HfPt4S10 (C2/m)

HfPt4S10 was built from HfSn4S10 (C2/m; itself made from SnS2 by substitution) by replacing Sn by Pt.

How was it computed?
r2SCAN+rVV10: meta-GGA DFT (our DFT code), gave the structure
G0W0@r2SCAN: many-body GW (VASP), at the r2SCAN+rVV10 geometry

Computing times, on virtual CPUs of a shared Intel Xeon server
Method | k-points | One run
r2SCAN+rVV10 (our DFT code) | 6×3×6 | 2.7 min on 2 CPUs
rMS-RPBEl (VASP) | 6×3×6 | not given
r2SCAN+rVV10+SOC (our DFT code) | 6×3×6 | 3.3 min on 4 CPUs
HSE06 (our DFT code) | 4×2×4 | 3 min on 2 CPUs
M06-SX (VASP) | 4×2×4 | not given
G0W0@r2SCAN (VASP) | 4×2×4 | not given
evGW0@PBEsol (VASP) | 3×2×3 | not given
One run is the wall time to compute the 15-atom cell from scratch, at fixed geometry with those k-points, plus any analysis of its bands, orbitals and charges, which differs between methods.

The G0W0@r2SCAN gap is rough, as its basis and k-mesh aren't fully converged. Spin-orbit coupling is left out of the properties listed below, though the crystal holds Pt. The formation energy's elemental references include the S8 molecule.

Where are the atoms?
The crystal is monoclinic (C2/m). Its primitive cell in POSCAR format:
HfPt4S10
1.0
0 3.5619 0
-2.0254 0 8.0632
10.5286 -1.7809 -0.3219
S Pt Hf
10 4 1
Direct
0.7776 0.165 0.5553
0.4121 0.4101 0.8242
0.1781 0.3692 0.3563
0.8219 0.6308 0.6437
0.5879 0.5899 0.1758
0.2224 0.835 0.4447
0.9788 0.7855 0.9576
0.6204 0.0388 0.2409
0.3796 0.9612 0.7591
0.0212 0.2145 0.0424
0.8009 0.8994 0.6018
0.1991 0.1006 0.3982
0.5996 0.305 0.1993
0.4004 0.695 0.8007
0 0.5 0

What does the calculation predict?
Property | Method and value
Band gap (eV) | r2SCAN+rVV10 gives 0.97, G0W0@r2SCAN gives 1.63
Formation energy (eV/atom) | r2SCAN+rVV10 gives −0.758
Volume per atom (Å³) | r2SCAN+rVV10 gives 20.00

In r2SCAN+rVV10 the gap is indirect; the valence edge is mainly S p; the conduction edge is mainly S p and Pt d. The self-consistent evGW0@PBEsol in the program VASP gives a band gap of 1.57 eV.

What is known of its stability?
At 0 K, r2SCAN+rVV10 finds no imaginary vibration at the zone centre, though rVV10 in our DFT code finds a vibration that is very soft or unstable.